Relaxed structures: CuI

Sheets with different numbers of (0001) layers were taken from layered CuI, stacked as in the bulk. Each sheet stands free in vacuum, and its atoms and in-plane lattice relaxed.

CuI (P3m1), relaxed in r2SCAN+D3(BJ) (VASP):
{"group": "P3m1", "cell": {"a": 4.097, "c": 21.539}, "sites": [["Cu", "1a", 0, 0, 0.1146], ["Cu", "1a", 0, 0, 0.4478], ["Cu", "1a", 0, 0, 0.7812], ["Cu", "1b", "1/3", "2/3", 0.0521], ["Cu", "1b", "1/3", "2/3", 0.3855], ["Cu", "1c", "2/3", "1/3", 0.7187], ["I", "1a", 0, 0, 0.3283], ["I", "1a", 0, 0, 0.6616], ["I", "1a", 0, 0, 0.995], ["I", "1b", "1/3", "2/3", 0.1717], ["I", "1b", "1/3", "2/3", 0.5051], ["I", "1c", "2/3", "1/3", 0.8384]]}

A sheet of CuI (P3m1), 1 layer, relaxed in r2SCAN+D3(BJ) (VASP):
4
Lattice="4.104 0 0 -2.052 3.5542 0 0 0 16.8451" pbc="T T F"
I 0 0 6.513
Cu 0 2.369 7.748
Cu 0 0 9.094
I 0 2.369 10.329

A sheet of CuI (P3m1), 2 layers, relaxed in r2SCAN+D3(BJ) (VASP):
8
Lattice="4.1003 0 0 -2.0502 3.551 0 0 0 23.9048" pbc="T T F"
I 0 0 6.442
Cu 0 2.367 7.682
Cu 0 0 9.024
I 0 2.367 10.254
I 0 0 13.647
Cu 0 2.367 14.878
Cu 0 0 16.22
I 0 2.367 17.46

A sheet of CuI (P3m1), 3 layers, relaxed in r2SCAN+D3(BJ) (VASP):
12
Lattice="4.0975 0 0 -2.0487 3.5485 0 0 0 30.9267" pbc="T T F"
I 0 0 6.341
Cu 0 2.366 7.583
Cu 0 0 8.924
I 0 2.366 10.158
I 0 0 13.563
Cu 0 2.366 14.795
Cu 0 0 16.141
I 0 2.366 17.375
I 0 0 20.779
Cu 2.049 1.183 22.01
Cu 0 0 23.353
I 2.049 1.183 24.595
